Crystal record: Ta2NbPd6Al3 (Cmmm)

Ta2NbPd6Al3 was modelled from NbPd2Al (P4/mmm) by replacing 66.7% of the Nb by Ta in an ordered pattern.

How was it computed?
r2SCAN: meta-GGA DFT (our DFT code), gave the structure
HSE06: hybrid DFT (our DFT code), relaxed for itself
PBEsol: plane-wave DFT (our DFT code), relaxed for itself
HISS+SOC: hybrid DFT (our DFT code), relaxed for itself

Computing times, on virtual CPUs of a shared AMD EPYC server
Method | k-points | One run
r2SCAN (our DFT code) | 8×8×4 | 1.8 min on 1 CPU
PBEsol (our DFT code) | 8×8×4 | 62 s on 1 CPU
SCAN (VASP) | 8×8×4 | not given
HSE06 (our DFT code) | 8×8×4 | 93 s on 8 CPUs
HISS+SOC (our DFT code) | 8×8×4 | 7 min on 16 CPUs
One run is the wall time to compute the 12-atom cell from scratch, at fixed geometry with those k-points, plus any analysis of its bands, orbitals and charges, which differs between methods.

HSE06 tends to make a metal's bands too wide and its moments too large, so a GGA is often nearer to measurement. HISS+SOC tends to make a metal's bands too wide and its moments too large, so a GGA is often nearer to measurement. HISS is a doubly range-separated hybrid on PBE, with exact exchange only at middle range. The density of states is a broadened average over interpolated bands, and can be 20% or more from the value at the Fermi level itself.

Where are the atoms?
The crystal is orthorhombic (Cmmm). Its primitive cell in POSCAR format:
Ta2NbPd6Al3
1.0
2.8934 2.8934 0
-5.7902 2.8968 0
0 0 7.1955
Al Ta Nb Pd
3 2 1 6
Direct
0.5 0 0.5
0.8333 0.6667 0.5
0.1666 0.3333 0.5
0.4991 0.9981 0
0.1676 0.3352 0
0.8333 0.6667 0
0.0007 0.0014 0.2781
0.3333 0.6667 0.2799
0.666 0.3319 0.2781
0.0007 0.0014 0.7219
0.3333 0.6667 0.7201
0.666 0.3319 0.7219

What is known of its stability?
At 0 K, r2SCAN finds no imaginary vibration at the zone centre.

What does the calculation predict?
Property | r2SCAN | HSE06 | PBEsol | HISS+SOC
Formation energy (eV/atom) | −0.606 | −0.714 | −0.622 | n/a
Volume per atom (Å³) | 15.07 | 15.02 | 14.86 | 14.96
Bulk modulus (GPa) | n/a | n/a | 199 | n/a
Density of states within 0.4 eV of E_F (states/eV per atom) | 0.57 | 0.48 | 0.60 | 0.45
Shear modulus (GPa) | n/a | n/a | 80 | n/a
Debye temperature from elasticity (K) | n/a | n/a | 367 | n/a

It has no band gap in r2SCAN. It has none in HSE06 or HISS+SOC either.